Relaxed structures: WMo3SSe7

In WMo3SSe7, every W atom was replaced by Ti, Nb, Ta or Re. Each began in the structure of WMo3SSe7, and the atoms and the lattice relaxed within its symmetry.

WMo3SSe7 (Pm), relaxed in r2SCAN+D3(BJ) (VASP):
{"group": "Pm", "cell": {"a": 5.688, "b": 3.285, "c": 12.957, "beta": 90.02}, "sites": [["Mo", "1a", 0.1667, 0, 0.7492], ["Mo", "1b", 0.3289, 0.5, 0.2531], ["Mo", "1b", 0.6664, 0.5, 0.7489], ["S", "1a", 0.1662, 0, 0.3696], ["Se", "1a", 0.1671, 0, 0.1226], ["Se", "1a", 0.8331, 0, 0.8774], ["Se", "1a", 0.8338, 0, 0.6207], ["Se", "1b", 0.3325, 0.5, 0.6205], ["Se", "1b", 0.3335, 0.5, 0.8774], ["Se", "1b", 0.6665, 0.5, 0.1256], ["Se", "1b", 0.6668, 0.5, 0.3817], ["W", "1a", 0.8383, 0, 0.2534]]}

WMo3SSe7 (Pm), relaxed in rev-vdW-DF2 (VASP):
{"group": "Pm", "cell": {"a": 5.689, "b": 3.286, "c": 12.976, "beta": 90.02}, "sites": [["Mo", "1a", 0.1667, 0, 0.7493], ["Mo", "1b", 0.3291, 0.5, 0.2531], ["Mo", "1b", 0.6664, 0.5, 0.7489], ["S", "1a", 0.1666, 0, 0.3705], ["Se", "1a", 0.1675, 0, 0.1212], ["Se", "1a", 0.833, 0, 0.8787], ["Se", "1a", 0.8338, 0, 0.6194], ["Se", "1b", 0.3324, 0.5, 0.6192], ["Se", "1b", 0.3335, 0.5, 0.8788], ["Se", "1b", 0.6662, 0.5, 0.1241], ["Se", "1b", 0.6665, 0.5, 0.3831], ["W", "1a", 0.8382, 0, 0.2534]]}

WMo3SSe7 (Pm), relaxed in vdW-DF2 (VASP):
{"group": "Pm", "cell": {"a": 5.932, "b": 3.426, "c": 13.597, "beta": 90.0}, "sites": [["Mo", "1a", 0.1667, 0, 0.7489], ["Mo", "1b", 0.3278, 0.5, 0.2533], ["Mo", "1b", 0.6665, 0.5, 0.7487], ["S", "1a", 0.1656, 0, 0.366], ["Se", "1a", 0.1668, 0, 0.1258], ["Se", "1a", 0.8331, 0, 0.8739], ["Se", "1a", 0.8337, 0, 0.6237], ["Se", "1b", 0.3327, 0.5, 0.6234], ["Se", "1b", 0.3335, 0.5, 0.874], ["Se", "1b", 0.667, 0.5, 0.1296], ["Se", "1b", 0.6671, 0.5, 0.3788], ["W", "1a", 0.8395, 0, 0.2539]]}

TiMo3SSe7 (Pm), relaxed in rev-vdW-DF2 (VASP):
{"group": "Pm", "cell": {"a": 5.778, "b": 3.313, "c": 12.774, "beta": 90.12}, "sites": [["Mo", "1a", 0.1654, 0, 0.7484], ["Mo", "1b", 0.329, 0.5, 0.254], ["Mo", "1b", 0.6653, 0.5, 0.7481], ["S", "1a", 0.1708, 0, 0.3706], ["Se", "1a", 0.1701, 0, 0.1215], ["Se", "1a", 0.8325, 0, 0.6179], ["Se", "1a", 0.8327, 0, 0.8789], ["Se", "1b", 0.3314, 0.5, 0.6176], ["Se", "1b", 0.3335, 0.5, 0.8789], ["Se", "1b", 0.6664, 0.5, 0.3845], ["Se", "1b", 0.6683, 0.5, 0.1245], ["Ti", "1a", 0.8347, 0, 0.2553]]}

TiMo3SSe7 (Pm), relaxed in vdW-DF2 (VASP):
{"group": "Pm", "cell": {"a": 6.037, "b": 3.457, "c": 13.415, "beta": 90.18}, "sites": [["Mo", "1a", 0.1667, 0, 0.7482], ["Mo", "1b", 0.3258, 0.5, 0.2535], ["Mo", "1b", 0.6665, 0.5, 0.748], ["S", "1a", 0.1695, 0, 0.3655], ["Se", "1a", 0.17, 0, 0.1255], ["Se", "1a", 0.8334, 0, 0.6226], ["Se", "1a", 0.8343, 0, 0.8738], ["Se", "1b", 0.3325, 0.5, 0.6223], ["Se", "1b", 0.3349, 0.5, 0.8738], ["Se", "1b", 0.664, 0.5, 0.3793], ["Se", "1b", 0.6677, 0.5, 0.131], ["Ti", "1a", 0.8348, 0, 0.2565]]}

NbMo3SSe7 (Pm), relaxed in r2SCAN+D3(BJ) (VASP):
{"group": "Pm", "cell": {"a": 5.764, "b": 3.328, "c": 12.787, "beta": 90.13}, "sites": [["Mo", "1a", 0.1654, 0, 0.7485], ["Mo", "1b", 0.3283, 0.5, 0.2536], ["Mo", "1b", 0.6652, 0.5, 0.7483], ["Nb", "1a", 0.8416, 0, 0.2546], ["S", "1a", 0.1741, 0, 0.372], ["Se", "1a", 0.172, 0, 0.1208], ["Se", "1a", 0.8318, 0, 0.6198], ["Se", "1a", 0.8323, 0, 0.8772], ["Se", "1b", 0.3309, 0.5, 0.6195], ["Se", "1b", 0.3329, 0.5, 0.8772], ["Se", "1b", 0.6626, 0.5, 0.3845], ["Se", "1b", 0.6631, 0.5, 0.124]]}

NbMo3SSe7 (Pm), relaxed in rev-vdW-DF2 (VASP):
{"group": "Pm", "cell": {"a": 5.761, "b": 3.325, "c": 12.785, "beta": 90.12}, "sites": [["Mo", "1a", 0.1658, 0, 0.7486], ["Mo", "1b", 0.331, 0.5, 0.2539], ["Mo", "1b", 0.6655, 0.5, 0.7483], ["Nb", "1a", 0.8377, 0, 0.2545], ["S", "1a", 0.1733, 0, 0.3724], ["Se", "1a", 0.1712, 0, 0.12], ["Se", "1a", 0.8322, 0, 0.6182], ["Se", "1a", 0.8327, 0, 0.8789], ["Se", "1b", 0.3312, 0.5, 0.6179], ["Se", "1b", 0.3333, 0.5, 0.8789], ["Se", "1b", 0.663, 0.5, 0.3868], ["Se", "1b", 0.6631, 0.5, 0.1215]]}

NbMo3SSe7 (Pm), relaxed in vdW-DF2 (VASP):
{"group": "Pm", "cell": {"a": 6.007, "b": 3.469, "c": 13.454, "beta": 90.18}, "sites": [["Mo", "1a", 0.1651, 0, 0.7483], ["Mo", "1b", 0.3287, 0.5, 0.2538], ["Mo", "1b", 0.6648, 0.5, 0.7481], ["Nb", "1a", 0.8416, 0, 0.2553], ["S", "1a", 0.1739, 0, 0.3674], ["Se", "1a", 0.1717, 0, 0.1244], ["Se", "1a", 0.8312, 0, 0.623], ["Se", "1a", 0.8322, 0, 0.8737], ["Se", "1b", 0.3303, 0.5, 0.6227], ["Se", "1b", 0.3327, 0.5, 0.8736], ["Se", "1b", 0.6637, 0.5, 0.3813], ["Se", "1b", 0.6641, 0.5, 0.1283]]}

TaMo3SSe7 (Pm), relaxed in r2SCAN+D3(BJ) (VASP):
{"group": "Pm", "cell": {"a": 5.765, "b": 3.327, "c": 12.813, "beta": 90.14}, "sites": [["Mo", "1a", 0.165, 0, 0.7484], ["Mo", "1b", 0.3263, 0.5, 0.2535], ["Mo", "1b", 0.6649, 0.5, 0.7482], ["S", "1a", 0.1735, 0, 0.3725], ["Se", "1a", 0.1716, 0, 0.1204], ["Se", "1a", 0.8313, 0, 0.6199], ["Se", "1a", 0.832, 0, 0.8769], ["Se", "1b", 0.3305, 0.5, 0.6197], ["Se", "1b", 0.3326, 0.5, 0.8769], ["Se", "1b", 0.6633, 0.5, 0.3836], ["Se", "1b", 0.6641, 0.5, 0.1251], ["Ta", "1a", 0.845, 0, 0.2548]]}

TaMo3SSe7 (Pm), relaxed in rev-vdW-DF2 (VASP):
{"group": "Pm", "cell": {"a": 5.763, "b": 3.326, "c": 12.815, "beta": 90.14}, "sites": [["Mo", "1a", 0.1653, 0, 0.7484], ["Mo", "1b", 0.3278, 0.5, 0.2537], ["Mo", "1b", 0.6651, 0.5, 0.7482], ["S", "1a", 0.1733, 0, 0.3733], ["Se", "1a", 0.1714, 0, 0.1194], ["Se", "1a", 0.8316, 0, 0.6184], ["Se", "1a", 0.8323, 0, 0.8785], ["Se", "1b", 0.3307, 0.5, 0.6182], ["Se", "1b", 0.333, 0.5, 0.8784], ["Se", "1b", 0.6633, 0.5, 0.3857], ["Se", "1b", 0.6637, 0.5, 0.123], ["Ta", "1a", 0.8424, 0, 0.2548]]}

TaMo3SSe7 (Pm), relaxed in vdW-DF2 (VASP):
{"group": "Pm", "cell": {"a": 6.008, "b": 3.468, "c": 13.474, "beta": 90.14}, "sites": [["Mo", "1a", 0.1655, 0, 0.7483], ["Mo", "1b", 0.3247, 0.5, 0.2535], ["Mo", "1b", 0.6653, 0.5, 0.7481], ["S", "1a", 0.1721, 0, 0.3683], ["Se", "1a", 0.1705, 0, 0.1236], ["Se", "1a", 0.8318, 0, 0.6231], ["Se", "1a", 0.8325, 0, 0.8735], ["Se", "1b", 0.331, 0.5, 0.6229], ["Se", "1b", 0.333, 0.5, 0.8734], ["Se", "1b", 0.6632, 0.5, 0.3802], ["Se", "1b", 0.6645, 0.5, 0.1295], ["Ta", "1a", 0.8457, 0, 0.2555]]}

ReMo3SSe7 (Pm), relaxed in r2SCAN+D3(BJ) (VASP):
{"group": "Pm", "cell": {"a": 5.715, "b": 3.273, "c": 12.884, "beta": 90.09}, "sites": [["Mo", "1a", 0.1666, 0, 0.2513], ["Mo", "1b", 0.308, 0.5, 0.7461], ["Mo", "1b", 0.6669, 0.5, 0.2516], ["Re", "1a", 0.8586, 0, 0.7462], ["S", "1a", 0.1661, 0, 0.625], ["Se", "1a", 0.1676, 0, 0.8821], ["Se", "1a", 0.833, 0, 0.1223], ["Se", "1a", 0.8348, 0, 0.3806], ["Se", "1b", 0.3339, 0.5, 0.1224], ["Se", "1b", 0.334, 0.5, 0.3806], ["Se", "1b", 0.6651, 0.5, 0.6236], ["Se", "1b", 0.6654, 0.5, 0.8683]]}

ReMo3SSe7 (Pm), relaxed in rev-vdW-DF2 (VASP):
{"group": "Pm", "cell": {"a": 5.709, "b": 3.267, "c": 12.915, "beta": 90.09}, "sites": [["Mo", "1a", 0.1666, 0, 0.2512], ["Mo", "1b", 0.3071, 0.5, 0.746], ["Mo", "1b", 0.6669, 0.5, 0.2516], ["Re", "1a", 0.8597, 0, 0.7461], ["S", "1a", 0.1665, 0, 0.623], ["Se", "1a", 0.168, 0, 0.8844], ["Se", "1a", 0.8331, 0, 0.1208], ["Se", "1a", 0.835, 0, 0.382], ["Se", "1b", 0.3341, 0.5, 0.3819], ["Se", "1b", 0.3341, 0.5, 0.121], ["Se", "1b", 0.6642, 0.5, 0.6219], ["Se", "1b", 0.6646, 0.5, 0.87]]}

ReMo3SSe7 (Pm), relaxed in vdW-DF2 (VASP):
{"group": "Pm", "cell": {"a": 5.974, "b": 3.436, "c": 13.485, "beta": 90.12}, "sites": [["Mo", "1a", 0.1669, 0, 0.2515], ["Mo", "1b", 0.3103, 0.5, 0.746], ["Mo", "1b", 0.6671, 0.5, 0.2517], ["Re", "1a", 0.8551, 0, 0.7458], ["S", "1a", 0.165, 0, 0.6307], ["Se", "1a", 0.1671, 0, 0.877], ["Se", "1a", 0.833, 0, 0.1257], ["Se", "1a", 0.8349, 0, 0.3775], ["Se", "1b", 0.3336, 0.5, 0.1258], ["Se", "1b", 0.3341, 0.5, 0.3776], ["Se", "1b", 0.6663, 0.5, 0.6258], ["Se", "1b", 0.6668, 0.5, 0.8649]]}
